Relaxed structures: BaScAgS2Se

In BaScAgS2Se, a fraction x of the Se atoms was replaced by Te. Every composition used one cell of 12 atoms with 2 of these sites, and the atoms and the lattice relaxed.

BaScAgS2Se (Cmcm), relaxed in rMS-RPBEl (VASP):
{"group": "Cmcm", "cell": {"a": 4.063, "b": 14.03, "c": 10.367}, "sites": [["Ag", "4c", 0, 0.4671, 0.75], ["Ba", "4c", 0, 0.2407, 0.25], ["S", "8f", 0, 0.3759, 0.5462], ["Sc", "4a", 0, 0, 0], ["Se", "4c", 0, 0.0818, 0.75]]}

Ba2Sc2Ag2S4TeSe (Amm2), unstable to distortion according to a learned potential, relaxed in PBEsol (our DFT code):
{"group": "Amm2", "cell": {"a": 10.31, "b": 4.009, "c": 14.066}, "sites": [["Ag", "2a", 0, 0, 0.5254], ["Ag", "2b", 0.5, 0, 0.4671], ["Ba", "2a", 0, 0, 0.2342], ["Ba", "2b", 0.5, 0, 0.7784], ["S", "4c", 0.1974, 0, 0.6202], ["S", "4c", 0.2946, 0, 0.3777], ["Sc", "4c", 0.2409, 0, 0.9982], ["Se", "2a", 0, 0, 0.9104], ["Te", "2b", 0.5, 0, 0.0923]]}

Ba2Sc2Ag2S4TeSe (Amm2), unstable to distortion according to a learned potential, relaxed in rMS-RPBEl (VASP):
{"group": "Amm2", "cell": {"a": 10.624, "b": 4.078, "c": 14.408}, "sites": [["Ag", "2a", 0, 0, 0.5223], ["Ag", "2b", 0.5, 0, 0.4713], ["Ba", "2a", 0, 0, 0.2319], ["Ba", "2b", 0.5, 0, 0.7802], ["S", "4c", 0.1935, 0, 0.6173], ["S", "4c", 0.2989, 0, 0.3806], ["Sc", "4c", 0.2412, 0, 0.9982], ["Se", "2a", 0, 0, 0.9097], ["Te", "2b", 0.5, 0, 0.0925]]}

BaScAgS2Te (Cmcm), unstable to distortion according to a learned potential, relaxed in PBEsol (our DFT code):
{"group": "Cmcm", "cell": {"a": 4.008, "b": 14.575, "c": 10.552}, "sites": [["Ag", "4c", 0, 0.4791, 0.75], ["Ba", "4c", 0, 0.2119, 0.25], ["S", "8f", 0, 0.3864, 0.5557], ["Sc", "4a", 0, 0, 0], ["Te", "4c", 0, 0.102, 0.75]]}
